Relaxed structures: ZnSnAs2

In ZnSnAs2, a fraction x of the As atoms was replaced by P. Every composition used one cell of 8 atoms with 4 of these sites, and the atoms and the lattice relaxed.

ZnSnAsP (Cc), relaxed in r2SCAN (our DFT code):
{"group": "Cc", "cell": {"a": 8.141, "b": 8.143, "c": 7.059, "beta": 125.21}, "sites": [["As", "4a", 0.0112, 0.1117, 0.75], ["P", "4a", 0.4885, 0.1344, 0.7499], ["Sn", "4a", 0.119, 0.3784, 0.9999], ["Zn", "4a", 0.1313, 0.135, 0.5002]]}

ZnSnAsP (Cc), relaxed in PBEsol (our DFT code):
{"group": "Cc", "cell": {"a": 8.103, "b": 8.106, "c": 7.03, "beta": 125.16}, "sites": [["As", "4a", 0.0125, 0.1099, 0.75], ["P", "4a", 0.4871, 0.1353, 0.7499], ["Sn", "4a", 0.1188, 0.3781, 0.9998], ["Zn", "4a", 0.1316, 0.1359, 0.5002]]}

ZnSnAsP (Cc), relaxed in r2SCAN+D3(BJ) (our DFT code):
{"group": "Cc", "cell": {"a": 8.098, "b": 8.1, "c": 7.022, "beta": 125.2}, "sites": [["As", "4a", 0.2385, 0.1114, 0.25], ["P", "4a", 0.2618, 0.3654, 0.7501], ["Sn", "4a", 0.131, 0.3783, 0.0001], ["Zn", "4a", 0.1187, 0.1351, 0.4998]]}

ZnSnAsP (Cc), relaxed in rev-vdW-DF2 (CP2K):
{"group": "Cc", "cell": {"a": 8.24, "b": 8.246, "c": 7.161, "beta": 125.09}, "sites": [["As", "4a", 0.0125, 0.1084, 0.7501], ["P", "4a", 0.4867, 0.1339, 0.7497], ["Sn", "4a", 0.1189, 0.3766, 0.9998], ["Zn", "4a", 0.1319, 0.1391, 0.5004]]}

ZnSnP2 (I-42d), relaxed in rev-vdW-DF2 (CP2K):
{"group": "I-42d", "cell": {"a": 5.714, "c": 11.482}, "sites": [["P", "8d", 0.2258, 0.25, 0.125], ["Sn", "4b", 0, 0, 0.5], ["Zn", "4a", 0, 0, 0]]}
